Computed properties of CuGeO2 (Cmc21)

This crystal was built from SnGeO2 (Cmc21; itself made from SnO by substitution) by replacing Sn by Cu.

We optimised the atoms and lattice with plane-wave rev-vdW-DF2 in VASP, keeping the symmetry.

Computing times, on virtual CPUs of a shared server
Method | k-points | One run
rev-vdW-DF2 (VASP) | 11×11×3 | 1.8 min on 2 CPUs
One run is the wall time to compute the 8-atom cell from scratch, at fixed geometry with those k-points, plus any analysis of its bands, orbitals and charges, which differs between methods.

An atom moved by 1.2 Å as the cell relaxed, so its bonds may not be those that it was built with. The cell's proportions changed by 30% as it relaxed. The density of states is a broadened average over interpolated bands, and can be 20% or more from the value at the Fermi level itself.

Property | rev-vdW-DF2
Formation energy (eV/atom) | −0.928
Volume per atom (Å³) | 11.70
Density of states at E_F (states/eV per atom) | 0.31

It has no band gap in rev-vdW-DF2, and the states at the Fermi level are mainly Cu d and O p.

The crystal is orthorhombic (Cmc21). Its primitive cell in POSCAR format:
CuGeO2
1.0
1.9974 -2.5535 0
1.9974 2.5535 0
0 0 9.173
O Ge Cu
4 2 2
Direct
0.8271 0.1729 0.9776
0.1729 0.8271 0.4776
0.2698 0.7302 0.8002
0.7302 0.2698 0.3002
0.2091 0.7909 0.0024
0.7909 0.2091 0.5024
0.76 0.24 0.7613
0.24 0.76 0.2613